Computed properties of BaPtAu4 (Cmmm)

BaPtAu4 was modelled from BaPt5 (P6/mmm) by replacing 80% of the Pt by Au in an ordered pattern.

r2SCAN: meta-GGA DFT, gave the structure
HSE06: hybrid DFT, relaxed for itself
PBEsol: plane-wave DFT, relaxed for itself
PET-OMat-S: machine-learned potential, relaxed for itself

Computing times, on virtual CPUs of a shared AMD EPYC server
Method | k-points | One run
r2SCAN | 8×8×9 | 1.7 min on 1 CPU
PBEsol | 8×8×9 | 56 s on 1 CPU
r2SCAN+D3(BJ)-ATM | 8×8×9 | 55 s on 1 CPU
HSE06 | 7×7×7 | 65 s on 6 CPUs
HSE12s | 7×7×7 | 70 s on 6 CPUs
PET-OMat-S | n/a | under 1 s on 1 CPU
One run is the wall time to compute the 6-atom cell from scratch, at fixed geometry with those k-points, plus any analysis of its bands, orbitals and charges, which differs between methods.

HSE06 tends to make a metal's bands too wide and its moments too large, so a GGA is often nearer to measurement. The density of states is a broadened average over interpolated bands, and can be 20% or more from the value at the Fermi level itself.

{"space_group": "Cmmm (No. 65)", "abc_angstrom": [5.809, 9.849, 4.513], "angles": [90, 90, 90], "sites": [["Ba", "2a", 0, 0, 0], ["Au", "4i", 0, 0.341, 0], ["Au", "4f", 0.25, 0.25, 0.5], ["Pt", "2c", 0, 0.5, 0.5]]}

Property | r2SCAN | HSE06 | PBEsol | PET-OMat-S
Formation energy (eV/atom) | −0.546 | −0.512 | −0.482 | −0.498
Volume per atom (Å³) | 21.52 | 21.59 | 20.82 | 22.11
Bulk modulus (GPa) | n/a | 102 | 118 | 91
Density of states within 0.4 eV of E_F (states/eV per atom) | 0.28 | 0.26 | 0.29 | n/a
Shear modulus (GPa) | n/a | 38 | 45 | 31
Debye temperature from elasticity (K) | n/a | 195 | 210 | 178

It has no band gap in r2SCAN. It has none in HSE06 or HSE12s either.

At 0 K, r2SCAN finds no imaginary vibration at the zone centre. Its r2SCAN energy of mixing from BaPt5 and BaAu5 in the P6/mmm structure is −42 meV/atom.